Relaxed structures: NbS

In NbS, every Nb atom was replaced by V, Ta or W. Each began in the structure of NbS, and the atoms and the lattice relaxed within its symmetry.

VS (P-6m2), relaxed in PBEsol (GPAW):
{"group": "P-6m2", "cell": {"a": 3.118, "c": 3.054}, "sites": [["S", "1a", 0, 0, 0], ["V", "1d", "1/3", "2/3", 0.5]]}

VS (P-6m2), relaxed in MS2 (GPAW):
{"group": "P-6m2", "cell": {"a": 3.145, "c": 3.089}, "sites": [["S", "1a", 0, 0, 0], ["V", "1d", "1/3", "2/3", 0.5]]}

TaS (P-6m2), relaxed in MS2 (GPAW):
{"group": "P-6m2", "cell": {"a": 3.244, "c": 3.335}, "sites": [["S", "1a", 0, 0, 0], ["Ta", "1d", "1/3", "2/3", 0.5]]}

WS (P-6m2), relaxed in MS2 (GPAW):
{"group": "P-6m2", "cell": {"a": 3.07, "c": 3.478}, "sites": [["S", "1a", 0, 0, 0], ["W", "1d", "1/3", "2/3", 0.5]]}

WS (P-6m2), held on the lattice of NbS, relaxed in r2SCAN (VASP):
{"group": "P-6m2", "cell": {"a": 3.298, "c": 3.312}, "sites": [["S", "1a", 0, 0, 0], ["W", "1d", "1/3", "2/3", 0.5]]}

WS (P-6m2), held on the lattice of NbS, relaxed in PBEsol (GPAW):
{"group": "P-6m2", "cell": {"a": 3.262, "c": 3.283}, "sites": [["S", "1a", 0, 0, 0], ["W", "1d", "1/3", "2/3", 0.5]]}

WS (P-6m2), held on the lattice of NbS, relaxed in LDA (Quantum ESPRESSO):
{"group": "P-6m2", "cell": {"a": 3.248, "c": 3.266}, "sites": [["S", "1a", 0, 0, 0], ["W", "1d", "1/3", "2/3", 0.5]]}

WS (P-6m2), held on the lattice of NbS, relaxed in MS2 (GPAW):
{"group": "P-6m2", "cell": {"a": 3.282, "c": 3.32}, "sites": [["S", "1a", 0, 0, 0], ["W", "1d", "1/3", "2/3", 0.5]]}
